Relaxed structures: LaYSc2O6

In LaYSc2O6, every Y atom was replaced by Al, Lu or Bi. Each began in the structure of LaYSc2O6, and the atoms and the lattice relaxed within its symmetry.

LaAlSc2O6 (P4/mmm), unstable to distortion according to a learned potential, relaxed in PBEsol (VASP):
{"group": "P4/mmm", "cell": {"a": 3.988, "c": 8.091}, "sites": [["Al", "1d", 0.5, 0.5, 0.5], ["La", "1c", 0.5, 0.5, 0], ["O", "1a", 0, 0, 0], ["O", "1b", 0, 0, 0.5], ["O", "4i", 0, 0.5, 0.231], ["Sc", "2g", 0, 0, 0.2532]]}

LaLuSc2O6 (P4/mmm), unstable to distortion according to a learned potential, relaxed in r2SCAN (VASP):
{"group": "P4/mmm", "cell": {"a": 4.018, "c": 8.028}, "sites": [["La", "1c", 0.5, 0.5, 0], ["Lu", "1d", 0.5, 0.5, 0.5], ["O", "1a", 0, 0, 0], ["O", "1b", 0, 0, 0.5], ["O", "4i", 0, 0.5, 0.2582], ["Sc", "2g", 0, 0, 0.2543]]}

LaLuSc2O6 (P4/mmm), unstable to distortion according to a learned potential, relaxed in PBEsol (VASP):
{"group": "P4/mmm", "cell": {"a": 3.995, "c": 7.985}, "sites": [["La", "1c", 0.5, 0.5, 0], ["Lu", "1d", 0.5, 0.5, 0.5], ["O", "1a", 0, 0, 0], ["O", "1b", 0, 0, 0.5], ["O", "4i", 0, 0.5, 0.2572], ["Sc", "2g", 0, 0, 0.2537]]}

LaBiSc2O6 (P4/mmm), unstable to distortion according to a learned potential, relaxed in PBEsol (VASP):
{"group": "P4/mmm", "cell": {"a": 4.028, "c": 8.059}, "sites": [["Bi", "1d", 0.5, 0.5, 0.5], ["La", "1c", 0.5, 0.5, 0], ["O", "1a", 0, 0, 0], ["O", "1b", 0, 0, 0.5], ["O", "4i", 0, 0.5, 0.2431], ["Sc", "2g", 0, 0, 0.2502]]}

LaBiSc2O6 (P4/mmm), held on the lattice of LaYSc2O6, relaxed in r2SCAN (VASP):
{"group": "P4/mmm", "cell": {"a": 4.026, "c": 8.048}, "sites": [["Bi", "1d", 0.5, 0.5, 0.5], ["La", "1c", 0.5, 0.5, 0], ["O", "1a", 0, 0, 0], ["O", "1b", 0, 0, 0.5], ["O", "4i", 0, 0.5, 0.2453], ["Sc", "2g", 0, 0, 0.2507]]}

LaBiSc2O6 (P4/mmm), held on the lattice of LaYSc2O6, relaxed in PBEsol (VASP):
{"group": "P4/mmm", "cell": {"a": 4.002, "c": 8.0}, "sites": [["Bi", "1d", 0.5, 0.5, 0.5], ["La", "1c", 0.5, 0.5, 0], ["O", "1a", 0, 0, 0], ["O", "1b", 0, 0, 0.5], ["O", "4i", 0, 0.5, 0.2435], ["Sc", "2g", 0, 0, 0.2504]]}
